Relaxed structures from a DFT study of interstitial Cu in BAs (F-43m)

They can include metastable forms, forms that only their symmetry keeps from distorting, and reference structures, such as a clean host or a free molecule. Many lattices were held, and may come from another functional.

A supercell with the defect (32 As, 32 B and 1 Cu atoms, charge +1), relaxed in r2SCAN:
65
Lattice="0 9.573 0 -9.573 0 0 0 0 9.573" pbc="T T T"
B -7.144 2.429 0.034
B -2.414 2.411 0.016
B -0.016 4.809 0.016
B -7.162 7.159 0.016
B -0.035 9.539 0.034
B -4.765 9.557 0.016
As -3.591 1.196 1.209
As -5.967 3.606 1.215
As -1.202 3.593 1.201
As -8.377 5.982 1.209
As -3.591 5.982 1.199
As -5.98 8.372 1.201
As -1.215 8.358 1.215
As -8.377 1.196 1.286
B -2.397 0.001 2.397
B -4.782 2.394 2.397
B -0.016 2.411 2.414
B -7.179 4.792 2.397
B -2.395 4.789 2.394
B -4.784 7.178 2.394
B 0.001 7.176 2.397
B -7.162 9.557 2.414
As -5.972 1.196 3.591
As -1.209 1.196 3.591
As -8.377 3.601 3.591
As -3.591 3.591 3.591
As -5.982 5.982 3.591
As -1.199 5.982 3.591
As -8.377 8.364 3.591
As -3.591 8.374 3.591
B -4.782 0.001 4.781
B -7.162 2.411 4.764
B -2.397 2.394 4.781
B -4.784 4.789 4.783
B 0.001 4.792 4.781
B -7.179 7.176 4.781
B -2.395 7.178 4.783
B -0.016 9.557 4.764
As -8.377 1.196 5.896
As -3.591 1.196 5.972
As -5.98 3.593 5.98
As -1.215 3.606 5.967
As -8.377 5.982 5.972
As -3.591 5.982 5.982
As -5.967 8.358 5.967
As -1.202 8.371 5.98
B -0.034 2.429 7.144
B -7.144 9.539 7.143
B -4.764 2.411 7.162
B -7.162 4.809 7.162
B -2.397 4.792 7.179
B -4.782 7.176 7.179
B -0.016 7.159 7.162
B -2.414 9.557 7.162
Cu -8.376 1.196 8.377
As -5.896 1.196 8.377
As -1.286 1.196 8.377
As -3.591 3.601 8.377
As -8.377 3.677 8.377
As -5.972 5.982 8.377
As -1.209 5.982 8.377
As -8.377 8.287 8.377
As -3.591 8.364 8.377
B -4.782 4.792 9.572
B -2.397 7.176 9.572

A supercell with the defect (108 As, 108 B and 1 Cu atoms, charge +1), relaxed in r2SCAN:
217
Lattice="0 14.3596 0 -14.3596 0 0 0 0 14.3596" pbc="T T T"
B -4.79 -0.001 0.001
B -11.93 2.43 0.035
B -7.176 2.394 0
B -2.421 2.412 0.019
B -4.792 4.793 0.002
B -0.019 4.814 0.019
B -11.965 7.183 0
B -7.177 7.182 0
B -2.399 7.185 0.002
B -9.567 9.568 0.002
B -4.789 9.571 0
B -0.001 9.57 0.001
B -11.947 11.939 0.019
B -7.174 11.96 0.002
B -2.401 11.958 -0.001
B -9.546 14.341 0.019
B -0.038 14.322 0.038
As -8.365 1.197 1.206
As -3.602 1.196 1.207
As -10.75 3.61 1.217
As -5.984 3.592 1.199
As -1.203 3.595 1.203
As -13.163 5.995 1.206
As -8.372 5.988 1.199
As -3.593 5.986 1.199
As -10.768 8.376 1.199
As -5.984 8.376 1.199
As -1.2 8.376 1.199
As -13.164 10.757 1.207
As -8.374 10.766 1.199
As -3.595 10.764 1.2
As -1.219 13.141 1.218
As -10.764 13.157 1.203
As -5.983 13.16 1.199
As -13.164 1.195 1.289
B -2.401 0.001 2.401
B -9.565 2.392 2.4
B -4.792 2.396 2.399
B -0.019 2.412 2.42
B -11.968 4.794 2.4
B -7.179 4.788 2.394
B -2.398 4.791 2.398
B -9.571 7.181 2.395
B -4.788 7.181 2.395
B -0.002 7.185 2.399
B -11.964 9.568 2.399
B -7.179 9.572 2.395
B -2.395 9.572 2.395
B -9.568 11.962 2.398
B -4.788 11.965 2.395
B 0.001 11.958 2.401
B -11.947 14.34 2.42
B -7.174 14.358 2.399
As -10.761 1.197 3.602
As -5.984 1.196 3.595
As -1.207 1.196 3.602
As -13.163 3.599 3.602
As -8.372 3.592 3.595
As -3.593 3.591 3.593
As -10.768 5.988 3.595
As -5.983 5.984 3.592
As -1.199 5.986 3.593
As -13.163 8.376 3.595
As -8.375 8.376 3.592
As -3.592 8.376 3.592
As -10.768 10.766 3.593
As -5.984 10.768 3.592
As -1.2 10.764 3.595
As -13.164 13.153 3.602
As -8.374 13.161 3.593
As -3.595 13.16 3.595
B -4.789 0 4.789
B -0.001 -0.001 4.79
B -11.965 2.394 4.789
B -7.177 2.394 4.788
B -2.399 2.396 4.792
B -9.571 4.788 4.787
B -4.787 4.789 4.787
B -0.002 4.793 4.792
B -11.966 7.182 4.788
B -7.179 7.181 4.787
B -2.395 7.181 4.788
B -9.571 9.572 4.787
B -4.787 9.573 4.787
B 0 9.571 4.789
B -11.964 11.96 4.792
B -7.179 11.965 4.788
B -2.395 11.965 4.787
B -9.567 14.358 4.792
As -13.163 1.196 5.983
As -8.372 1.196 5.983
As -3.595 1.196 5.983
As -10.767 3.592 5.982
As -5.983 3.591 5.983
As -1.199 3.592 5.984
As -13.163 5.988 5.983
As -8.375 5.985 5.983
As -3.592 5.984 5.983
As -10.768 8.376 5.983
As -5.983 8.376 5.983
As -1.199 8.376 5.984
As -13.163 10.764 5.983
As -8.375 10.768 5.983
As -3.592 10.768 5.984
As -10.768 13.16 5.984
As -5.984 13.161 5.984
As -1.2 13.16 5.983
B -11.965 0 7.176
B -7.178 0 7.177
B -9.566 2.396 7.174
B -4.788 2.394 7.177
B 0 2.394 7.176
B -11.964 4.793 7.174
B -7.178 4.789 7.178
B -2.395 4.788 7.179
B -9.571 7.182 7.178
B -4.787 7.181 7.179
B 0 7.182 7.177
B -11.966 9.571 7.177
B -7.179 9.573 7.179
B -2.395 9.572 7.178
B -9.571 11.965 7.179
B -4.788 11.965 7.178
B -0.002 11.96 7.174
B -2.399 14.358 7.174
As -10.76 1.196 8.364
As -5.983 1.196 8.372
As -1.206 1.197 8.365
As -13.163 3.6 8.364
As -8.373 3.592 8.373
As -3.595 3.592 8.372
As -10.768 5.986 8.373
As -5.983 5.984 8.375
As -1.199 5.988 8.372
As -13.163 8.376 8.372
As -8.375 8.376 8.375
As -3.592 8.376 8.375
As -10.768 10.765 8.372
As -5.983 10.768 8.375
As -1.199 10.766 8.374
As -13.163 13.153 8.365
As -8.372 13.16 8.372
As -3.593 13.161 8.374
B -11.946 2.414 9.545
B -0.019 14.341 9.546
B -9.565 0.002 9.565
B -7.174 2.396 9.566
B -2.401 2.392 9.565
B -14.357 4.794 9.565
B -9.567 4.792 9.567
B -4.787 4.788 9.571
B -11.964 7.186 9.566
B -7.178 7.182 9.571
B -2.395 7.181 9.571
B -9.571 9.573 9.571
B -4.787 9.572 9.571
B -0.002 9.568 9.567
B -11.968 11.959 9.565
B -7.179 11.965 9.571
B -2.398 11.962 9.568
B -4.792 14.358 9.567
As -13.162 1.198 10.677
As -1.217 3.61 10.75
As -10.75 13.143 10.75
As -8.364 1.196 10.76
As -3.602 1.197 10.76
As -10.763 3.596 10.763
As -5.982 3.592 10.767
As -13.163 5.995 10.76
As -8.373 5.986 10.768
As -3.595 5.988 10.767
As -10.767 8.377 10.767
As -5.983 8.376 10.768
As -1.199 8.376 10.767
As -13.163 10.758 10.76
As -8.372 10.765 10.767
As -3.593 10.766 10.768
As -5.984 13.16 10.767
As -1.203 13.157 10.764
B -9.545 2.414 11.946
B -0.035 2.43 11.93
B -11.946 4.815 11.946
B -0.019 11.939 11.947
B -11.93 14.325 11.93
B -2.421 14.34 11.947
B -7.176 0 11.965
B -4.789 2.394 11.965
B -7.174 4.793 11.964
B -2.401 4.794 11.968
B -9.566 7.186 11.964
B -4.788 7.182 11.965
B 0 7.183 11.965
B -11.965 9.57 11.965
B -7.177 9.571 11.965
B -2.399 9.568 11.964
B -9.565 11.959 11.968
B -4.792 11.96 11.964
Cu -13.165 1.194 13.165
As -10.677 1.198 13.162
As -5.983 1.196 13.163
As -1.289 1.195 13.164
As -8.364 3.6 13.163
As -3.602 3.599 13.163
As -13.162 3.683 13.162
As -10.76 5.995 13.163
As -5.983 5.988 13.163
As -1.206 5.995 13.163
As -13.163 8.376 13.163
As -8.372 8.376 13.163
As -3.595 8.376 13.163
As -10.76 10.758 13.163
As -5.984 10.764 13.163
As -1.207 10.757 13.164
As -13.164 13.07 13.164
As -8.365 13.153 13.163
As -3.602 13.153 13.164
B -9.565 4.794 14.357

A supercell with the defect (32 As, 32 B and 1 Cu atoms, charge +1), relaxed in HSE06 with r2SCAN's correction to the forces for the k-mesh:
65
Lattice="0 9.5368 0 -9.5368 0 0 0 0 9.5368" pbc="T T T"
B -7.114 2.423 0.036
B -2.405 2.402 0.015
B -0.016 4.791 0.016
B -7.135 7.132 0.016
B -4.746 9.521 0.016
B -0.037 9.5 0.037
As -3.577 1.191 1.205
As -5.943 3.594 1.212
As -1.197 3.579 1.197
As -8.346 5.96 1.205
As -3.577 5.959 1.195
As -5.958 8.34 1.197
As -1.212 8.325 1.212
As -8.346 1.191 1.282
B -2.388 0.001 2.388
B -4.763 2.385 2.388
B -0.016 2.402 2.404
B -7.152 4.774 2.388
B -2.385 4.771 2.385
B 0.001 7.149 2.388
B -4.766 7.152 2.385
B -7.135 9.521 2.404
As -5.95 1.191 3.577
As -1.205 1.191 3.577
As -8.346 3.587 3.577
As -3.577 3.577 3.577
As -5.96 5.959 3.577
As -1.195 5.959 3.577
As -8.346 8.332 3.577
As -3.577 8.342 3.577
B -7.135 2.402 4.746
B -0.016 9.521 4.745
B -4.763 0.001 4.763
B -2.388 2.385 4.763
B -4.766 4.771 4.765
B 0.001 4.774 4.763
B -7.152 7.149 4.763
B -2.385 7.152 4.765
As -8.346 1.191 5.872
As -3.578 1.191 5.949
As -1.212 3.594 5.943
As -8.346 5.959 5.949
As -5.943 8.325 5.943
As -5.958 3.579 5.958
As -3.577 5.959 5.96
As -1.197 8.34 5.957
B -4.746 2.402 7.135
B -0.036 2.422 7.114
B -7.135 4.791 7.135
B -0.016 7.132 7.134
B -7.114 9.501 7.114
B -2.405 9.521 7.134
B -2.388 4.774 7.151
B -4.763 7.149 7.151
Cu -8.345 1.192 8.345
As -5.872 1.191 8.345
As -1.282 1.191 8.346
As -3.578 3.587 8.346
As -8.346 3.664 8.345
As -5.95 5.959 8.346
As -1.205 5.96 8.345
As -8.346 8.255 8.346
As -3.577 8.332 8.345
B -4.763 4.774 9.536
B -2.388 7.149 9.536

A supercell with the defect (32 As, 32 B and 1 Cu atoms, charge +1), relaxed in PBEsol with r2SCAN's correction to the forces for the k-mesh:
65
Lattice="0 9.5552 0 -9.5552 0 0 0 0 9.5552" pbc="T T T"
B -7.132 2.424 0.032
B -2.409 2.407 0.016
B -4.773 4.783 -0.001
B -0.017 4.8 0.016
B -7.148 7.146 0.016
B -2.392 7.163 -0.001
B -4.756 9.539 0.016
B -0.034 9.522 0.033
As -3.584 1.193 1.207
As -5.956 3.6 1.213
As -1.2 3.586 1.199
As -8.362 5.971 1.207
As -3.584 5.971 1.197
As -1.213 8.342 1.213
As -5.969 8.356 1.199
As -8.362 1.193 1.284
B -2.392 0.001 2.392
B -4.773 2.39 2.392
B -0.017 2.407 2.409
B -7.165 4.783 2.392
B -2.39 4.781 2.39
B -4.775 7.165 2.39
B 0 7.163 2.392
B -7.148 9.538 2.409
As -5.961 1.193 3.584
As -1.208 1.193 3.584
As -8.362 3.594 3.584
As -3.584 3.584 3.584
As -5.971 5.971 3.584
As -1.197 5.971 3.584
As -8.362 8.348 3.584
As -3.584 8.358 3.584
B -4.773 0.001 4.772
B -7.148 2.408 4.755
B -2.392 2.39 4.772
B -4.774 4.781 4.774
B 0.001 4.783 4.772
B -7.165 7.163 4.772
B -2.39 7.165 4.774
B -0.017 9.539 4.755
As -8.361 1.194 5.884
As -3.584 1.193 5.961
As -5.969 3.587 5.968
As -1.213 3.6 5.955
As -8.362 5.971 5.961
As -3.584 5.971 5.971
As -5.956 8.343 5.955
As -1.2 8.356 5.969
B -4.755 2.408 7.147
B -0.032 2.423 7.131
B -7.148 4.8 7.148
B -0.017 7.146 7.148
B -7.132 9.523 7.131
B -2.409 9.539 7.148
B -2.392 4.783 7.165
B -4.773 7.163 7.165
Cu -8.361 1.194 8.362
As -5.884 1.194 8.361
As -1.284 1.193 8.362
As -3.584 3.594 8.362
As -8.361 3.671 8.361
As -5.961 5.971 8.362
As -1.208 5.971 8.362
As -8.362 8.271 8.362
As -3.584 8.348 8.362
